Mo2CuCo (P3m1)

This crystal was modelled from Mo2RuCo (P3m1; itself made from Ru by substitution) by replacing Ru by Cu.

How was it computed?
The geometry is from r2SCAN (VASP, 500 eV cutoff) under symmetry constraints. Values from PBEsol (VASP) and the machine-learned potential MACE-MPA-0 follow a separate relaxation.

Computing times, on virtual CPUs of a shared AMD EPYC server
Method | k-points | One run
r2SCAN (VASP) | 17×17×5 | 2.6 min on 6 CPUs
PBEsol (VASP) | 17×17×5 | 2.9 min on 2 CPUs
MACE-MPA-0 | n/a | under 1 s on 1 CPU
One run is the wall time to compute the 4-atom cell from scratch, at fixed geometry with those k-points, plus any analysis of its bands, orbitals and charges, which differs between methods.

A machine-learned potential finds that this structure, once disturbed, distorts and gains at least 127 meV per atom. r2SCAN tends to overstate a metal's moments. The Fermi velocity is from interpolated bands, which at times puts it 10 to 20% too low. The density of states is a broadened average over interpolated bands, and can be 20% or more from the value at the Fermi level itself. Bulk Mo2CuCo was computed with parallel spins. At its relaxed geometry under PBEsol, the lower of two antiparallel starts ends within 15 meV per magnetic atom, so the true order is left open. That test may not hold for r2SCAN, which finds much larger moments. A review of the runs doubts the density of states from PBEsol (VASP), as the average over energy may be far from the value at the Fermi level itself, and can even change the other way.

Where are the atoms?
The crystal is trigonal (P3m1). Its primitive cell in extended XYZ format, in Å:
4
Lattice="2.6856 0 0 -1.3428 2.3258 0 0 0 8.8364" pbc="T T T"
Co 1.343 0.775 7.783
Mo 1.343 0.775 3.222
Mo 0 1.551 5.698
Cu 0 1.551 0.97

What does the calculation predict?
Property | r2SCAN | PBEsol | MACE-MPA-0
Formation energy (eV/atom) | 0.363 | 0.302 | 0.311
Spin moment per atom (μB) | 0.35 | 0.16 | n/a
Volume per atom (Å³) | 13.80 | 13.35 | 13.96
Density of states at E_F (states/eV per atom) | 0.70 | 0.89 | n/a
Mean Fermi velocity (10⁵ m/s) | 4.4 | 3.6 | n/a

It has no band gap in r2SCAN, and the states at the Fermi level are mainly Mo d and Co d.

What is known of its stability?
At 0 K, MACE-MPA-0 finds it unstable against strain. In r2SCAN it is unstable against its elements.